Relaxed structures: SrAu2Ge2

Films of SrAu2Ge2 with (110) faces were cut to different thicknesses. Each has the bulk's composition, and bare surfaces. Indices refer to the conventional cell of the ordered crystal (Cmme). On the tetragonal axes of the simpler crystal in which Sr and Au aren't told apart, (110) is of the type {100}. The in-plane lattice was held at the bulk's, and all atoms relaxed.

SrAu2Ge2 (P4/nmm), relaxed in PBEsol:
{"group": "P4/nmm", "origin": 2, "cell": {"a": 4.439, "c": 10.676}, "sites": [["Au", "2a", 0.25, 0.75, 0], ["Au", "2c", 0.25, 0.25, 0.3677], ["Ge", "2b", 0.25, 0.75, 0.5], ["Ge", "2c", 0.25, 0.25, 0.1316], ["Sr", "2c", 0.25, 0.25, 0.7544]]}

The (110) surface of SrAu2Ge2 (P4/nmm), 4.4 Å film, relaxed in r2SCAN:
10
Lattice="10.7089 0 0 0 4.4827 0 0 0 15.221" pbc="T T F"
Au 10.475 2.261 6.233
Sr 2.147 0.019 6.384
Ge 9.579 0.019 6.366
Ge 5.729 2.261 6.708
Au 7.168 0.019 7.21
Au 3.541 2.261 8.011
Ge 4.98 0.019 8.513
Sr 8.562 2.261 8.837
Ge 1.13 2.261 8.855
Au 0.233 0.019 8.988

The (110) surface of SrAu2Ge2 (P4/nmm), 4.4 Å film, relaxed in PBEsol:
10
Lattice="10.6752 0 0 0 4.439 0 0 0 15.221" pbc="T T F"
Sr 2.171 0.019 6.349
Ge 9.502 0.019 6.346
Au 10.574 2.239 6.416
Ge 5.781 2.239 6.731
Au 7.114 0.019 7.225
Au 3.561 2.239 7.996
Ge 4.894 0.019 8.49
Au 0.101 0.019 8.805
Ge 1.173 2.239 8.875
Sr 8.504 2.239 8.872

The (110) surface of SrAu2Ge2 (P4/nmm), 6.7 Å film, relaxed in r2SCAN:
15
Lattice="10.7089 0 0 0 4.4827 0 0 0 17.442" pbc="T T F"
Ge 5.418 2.267 6.335
Ge 9.377 0.026 6.359
Sr 2.647 0.026 6.568
Au 6.76 0.026 6.587
Au 10.617 2.267 6.593
Ge 5.277 0.026 8.721
Au 10.615 0.026 8.721
Ge 1.428 2.267 8.721
Au 4.03 2.267 8.721
Sr 8.023 2.267 8.721
Au 10.617 2.267 10.849
Sr 2.647 0.026 10.874
Au 6.76 0.026 10.855
Ge 9.377 0.026 11.083
Ge 5.418 2.267 11.107

The (110) surface of SrAu2Ge2 (P4/nmm), 6.7 Å film, relaxed in PBEsol:
15
Lattice="10.6752 0 0 0 4.439 0 0 0 17.442" pbc="T T F"
Ge 9.339 0.026 6.367
Ge 5.405 2.245 6.387
Sr 2.621 0.026 6.598
Au 6.757 0.026 6.603
Au 10.582 2.245 6.616
Ge 5.269 0.026 8.721
Au 10.59 0.026 8.721
Ge 1.423 2.245 8.721
Au 3.996 2.245 8.721
Sr 8.017 2.245 8.721
Sr 2.621 0.026 10.844
Au 6.757 0.026 10.839
Au 10.582 2.245 10.826
Ge 9.339 0.026 11.075
Ge 5.405 2.245 11.055

The (110) surface of SrAu2Ge2 (P4/nmm), 8.9 Å film, relaxed in r2SCAN:
20
Lattice="10.7089 0 0 0 4.4827 0 0 0 19.663" pbc="T T F"
Ge 9.324 0.032 6.189
Ge 5.416 2.274 6.417
Sr 2.718 0.032 6.62
Au 6.785 0.032 6.612
Au 10.459 2.274 6.6
Au 0.045 0.032 8.456
Ge 5.309 0.032 8.709
Au 3.928 2.274 8.671
Sr 8.058 2.274 8.712
Ge 1.314 2.274 8.869
Ge 9.395 0.032 10.794
Sr 2.651 0.032 10.951
Au 6.781 0.032 10.992
Ge 5.4 2.274 10.954
Au 10.664 2.274 11.208
Sr 7.991 2.274 13.043
Au 0.25 0.032 13.063
Au 3.924 2.274 13.051
Ge 5.293 0.032 13.246
Ge 1.385 2.274 13.474

The (110) surface of SrAu2Ge2 (P4/nmm), 8.9 Å film, relaxed in PBEsol:
20
Lattice="10.6752 0 0 0 4.439 0 0 0 19.663" pbc="T T F"
Ge 9.275 0.032 6.243
Ge 5.393 2.252 6.421
Au 6.745 0.032 6.623
Au 10.453 2.252 6.648
Sr 2.667 0.032 6.66
Au 0.006 0.032 8.519
Ge 5.302 0.032 8.74
Au 3.913 2.252 8.656
Sr 8.028 2.252 8.717
Ge 1.336 2.252 8.86
Ge 9.34 0.032 10.803
Sr 2.647 0.032 10.946
Ge 5.373 2.251 10.923
Au 6.762 0.032 11.007
Au 10.67 2.252 11.144
Au 0.222 0.032 13.015
Au 3.931 2.252 13.04
Sr 8.008 2.252 13.003
Ge 5.282 0.032 13.242
Ge 1.401 2.252 13.42
